Relaxed structures: Mg2ZrO4

In Mg2ZrO4, one O atom in 16 was replaced by F or Se. All runs used one cell of 28 atoms, in which the atoms and the lattice relaxed.

Mg2ZrO4 (I41/amd), relaxed in r2SCAN:
{"group": "I4_1/amd", "origin": 2, "cell": {"a": 6.105, "c": 8.633}, "sites": [["Mg", "8c", 0, 0, 0], ["O", "16h", 0, 0.0146, 0.7573], ["Zr", "4b", 0, 0.25, 0.375]]}

Mg2ZrO4 (started in I41/amd), relaxed in PBEsol:
{"group": "Fd-3m", "origin": 2, "cell": {"a": 8.629}, "sites": [["Mg", "16d", 0, 0, 0.5], ["O", "32e", 0.0071, 0.0071, 0.7429], ["Zr", "8a", 0.125, 0.125, 0.125]]}

F substituting for O in Mg2ZrO4 (I41/amd), 1 in 16, spin-polarized, relaxed in r2SCAN:
28
Lattice="-4.3423 -4.3423 0 -4.3314 4.3314 0.0099 0.0098 -0.0098 -8.6755" pbc="T T T"
Mg -5.427 -1.083 -7.572
O -3.308 -1.035 -7.63
O -5.354 1.011 -7.628
Mg -3.26 1.085 -7.572
O -3.196 3.196 -7.562
O -1.147 1.147 -7.485
Zr -6.493 2.151 -6.493
O -5.509 -1.14 -5.463
O -3.202 1.167 -5.463
Mg -3.265 3.265 -5.513
Mg -1.087 1.087 -5.422
O -7.64 1.006 -5.344
O -5.348 3.297 -5.344
Zr -4.348 0.005 -4.336
O -0.968 0.968 -3.368
F -3.356 3.356 -3.392
Mg -3.246 -3.208 -3.277
Mg -1.134 -1.097 -3.277
O -3.205 -1.137 -3.187
O -5.494 1.151 -3.207
Zr -1.925 1.925 -1.922
O -7.488 1.132 -1.178
O -5.474 3.146 -1.178
Mg -3.242 -1.1 -1.055
Mg -5.415 1.073 -1.076
O -5.318 -0.986 -0.979
O -3.357 0.976 -0.979
Zr -0.056 0.056 -0.068

F substituting for O in Mg2ZrO4 (I41/amd), 1 in 16, spin-polarized, relaxed in PBEsol:
28
Lattice="-4.3383 -4.3383 0 -4.3314 4.3314 0.0069 0.0069 -0.0069 -8.669" pbc="T T T"
Mg -5.425 -1.08 -7.568
O -3.306 -1.032 -7.623
O -5.356 1.017 -7.623
Mg -3.258 1.086 -7.568
O -3.199 3.199 -7.563
O -1.144 1.144 -7.483
Zr -6.493 2.155 -6.491
O -5.505 -1.133 -5.46
O -3.205 1.167 -5.46
Mg -3.267 3.267 -5.51
Mg -1.089 1.089 -5.419
O -7.638 1.014 -5.346
O -5.352 3.3 -5.346
Zr -4.348 0.01 -4.333
O -0.973 0.973 -3.359
F -3.359 3.359 -3.39
Mg -3.244 -3.204 -3.273
Mg -1.135 -1.094 -3.273
O -3.207 -1.131 -3.188
O -5.492 1.154 -3.207
Zr -1.93 1.93 -1.928
O -7.489 1.133 -1.176
O -5.471 3.15 -1.176
Mg -3.238 -1.1 -1.055
Mg -5.414 1.076 -1.077
O -5.318 -0.988 -0.985
O -3.35 0.979 -0.985
Zr -0.053 0.053 -0.065

F substituting for O in Mg2ZrO4 (I41/amd), 1 in 16, spin-polarized, relaxed in HSE06:
28
Lattice="-4.3394 -4.3394 0 -4.3286 4.3286 0.0081 0.0081 -0.0081 -8.6694" pbc="T T T"
Mg -5.423 -1.081 -7.568
O -3.301 -1.038 -7.619
O -5.355 1.016 -7.617
Mg -3.258 1.084 -7.568
O -3.2 3.2 -7.563
O -1.142 1.142 -7.486
Zr -6.489 2.15 -6.487
O -5.503 -1.134 -5.458
O -3.206 1.164 -5.458
Mg -3.265 3.265 -5.514
Mg -1.088 1.088 -5.419
O -7.632 1.01 -5.346
O -5.35 3.293 -5.346
Zr -4.348 0.009 -4.337
O -0.971 0.971 -3.361
F -3.355 3.355 -3.39
Mg -3.245 -3.203 -3.275
Mg -1.137 -1.094 -3.275
O -3.209 -1.13 -3.193
O -5.488 1.149 -3.212
Zr -1.919 1.919 -1.916
O -7.489 1.128 -1.175
O -5.468 3.15 -1.175
Mg -3.24 -1.099 -1.052
Mg -5.412 1.073 -1.076
O -5.316 -0.989 -0.981
O -3.35 0.977 -0.981
Zr -0.054 0.054 -0.068

Se substituting for O in Mg2ZrO4 (I41/amd), 1 in 16, relaxed in r2SCAN:
28
Lattice="-4.3933 -4.3933 0 -4.3719 4.3719 -0.0733 -0.0729 0.0729 -8.7424" pbc="T T T"
O -1.146 1.146 -8.139
O -5.551 1.158 -7.762
Mg -5.5 -1.01 -7.66
O -3.451 -0.942 -7.71
Mg -3.383 1.107 -7.66
O -3.197 3.197 -7.658
Zr -2.32 -2.073 -6.565
Mg -3.359 3.359 -5.668
O -5.549 -1.125 -5.625
O -3.268 1.156 -5.625
O -3.454 -3.29 -5.449
O -1.104 -0.939 -5.449
Mg -1.184 1.184 -5.319
Zr -4.509 0.116 -4.408
Mg -3.343 -3.096 -3.34
O -3.36 -1.034 -3.273
Mg -1.297 -1.05 -3.34
O -0.964 0.964 -3.308
O -5.681 1.288 -3.318
Se -3.143 3.143 -3.109
Zr -1.691 1.691 -1.585
O -3.353 -3.07 -1.205
O -1.324 -1.04 -1.205
Mg -5.521 1.128 -1.199
Mg -3.36 -1.033 -1.048
O -5.41 -0.936 -0.943
O -3.458 1.017 -0.943
Zr -4.127 4.127 -0.318

Se substituting for O in Mg2ZrO4 (I41/amd), 1 in 16, relaxed in PBEsol:
28
Lattice="-4.3943 -4.3943 0 -4.3633 4.3633 -0.0791 -0.0787 0.0787 -8.7283" pbc="T T T"
O -1.14 1.14 -8.162
O -3.453 -0.941 -7.695
O -5.55 1.156 -7.749
O -3.196 3.196 -7.652
Mg -5.503 -1.009 -7.648
Mg -3.386 1.108 -7.648
Zr -2.326 -2.069 -6.553
Mg -3.365 3.365 -5.658
O -5.556 -1.123 -5.61
O -3.271 1.161 -5.61
O -3.463 -3.279 -5.442
O -1.115 -0.932 -5.442
Mg -1.193 1.193 -5.301
Zr -4.505 0.111 -4.406
Mg -3.346 -3.096 -3.337
O -3.363 -1.031 -3.269
Mg -1.299 -1.048 -3.337
O -0.966 0.966 -3.293
O -5.674 1.279 -3.323
Se -3.135 3.135 -3.088
Zr -1.677 1.677 -1.563
O -3.349 -3.071 -1.206
O -1.324 -1.045 -1.206
Mg -5.518 1.124 -1.205
Mg -3.36 -1.035 -1.052
O -5.413 -0.938 -0.947
O -3.456 1.019 -0.947
Zr -4.1 4.1 -0.353

Se substituting for O in Mg2ZrO4 (I41/amd), 1 in 16, relaxed in HSE06:
28
Lattice="-4.3942 -4.3942 0 -4.3731 4.3731 -0.0754 -0.0752 0.0752 -8.7256" pbc="T T T"
O -1.141 1.141 -8.18
O -3.452 -0.942 -7.682
O -5.558 1.164 -7.735
O -3.205 3.205 -7.656
Mg -5.503 -1 -7.645
Mg -3.394 1.109 -7.645
Zr -2.323 -2.071 -6.549
Mg -3.374 3.374 -5.665
O -5.556 -1.119 -5.609
O -3.276 1.162 -5.609
O -3.463 -3.278 -5.442
O -1.117 -0.931 -5.442
Mg -1.197 1.197 -5.276
Zr -4.508 0.114 -4.403
Mg -3.341 -3.094 -3.331
Mg -1.3 -1.053 -3.331
O -3.362 -1.032 -3.278
O -0.965 0.965 -3.277
O -5.677 1.283 -3.328
Se -3.146 3.146 -3.095
Zr -1.691 1.691 -1.563
O -3.339 -3.076 -1.202
O -1.318 -1.056 -1.202
Mg -5.517 1.123 -1.205
Mg -3.354 -1.04 -1.038
O -5.409 -0.938 -0.944
O -3.456 1.015 -0.944
Zr -4.117 4.117 -0.35
